Relaxed structures: HfTaSi2

A uniaxial stress strained HfTaSi2 along [11-20]. Positive strain is tensile. Indices refer to the conventional cell of the ordered crystal (R-3m). On the cubic axes of the simpler crystal in which Hf and Ta aren't told apart, [11-20] is of the type <110>. The atoms and the rest of the lattice relaxed, so that the only stress is the imposed one.

HfTaSi2 (R-3m), -2% uniaxial strain along [11-20], relaxed in PBEsol (VASP):
{"group": "C2/m", "cell": {"a": 6.387, "b": 3.589, "c": 6.425, "beta": 108.53}, "sites": [["Hf", "2d", 0, 0.5, 0.5], ["Si", "4i", 0.2464, 0.5, 0.2396], ["Ta", "2a", 0, 0, 0]]}

HfTaSi2 (R-3m), -1% uniaxial strain along [11-20], relaxed in PBEsol (VASP):
{"group": "C2/m", "cell": {"a": 6.364, "b": 3.626, "c": 6.411, "beta": 108.91}, "sites": [["Hf", "2d", 0, 0.5, 0.5], ["Si", "4i", 0.2465, 0.5, 0.2395], ["Ta", "2a", 0, 0, 0]]}

HfTaSi2 (R-3m), +1% uniaxial strain along [11-20], relaxed in PBEsol (VASP):
{"group": "C2/m", "cell": {"a": 6.323, "b": 3.699, "c": 6.382, "beta": 109.72}, "sites": [["Hf", "2d", 0, 0.5, 0.5], ["Si", "4i", 0.2464, 0.5, 0.2392], ["Ta", "2a", 0, 0, 0]]}

HfTaSi2 (R-3m), +2% uniaxial strain along [11-20], relaxed in PBEsol (VASP):
{"group": "C2/m", "cell": {"a": 6.305, "b": 3.736, "c": 6.368, "beta": 110.15}, "sites": [["Hf", "2d", 0, 0.5, 0.5], ["Si", "4i", 0.2464, 0.5, 0.2391], ["Ta", "2a", 0, 0, 0]]}

HfTaSi2 (R-3m), +2% uniaxial strain along [11-20], other dimensions held, relaxed in PBEsol (VASP):
{"group": "C2/m", "cell": {"a": 6.344, "b": 3.736, "c": 6.395, "beta": 109.31}, "sites": [["Hf", "2d", 0, 0.5, 0.5], ["Si", "4i", 0.2461, 0.5, 0.2389], ["Ta", "2a", 0, 0, 0]]}
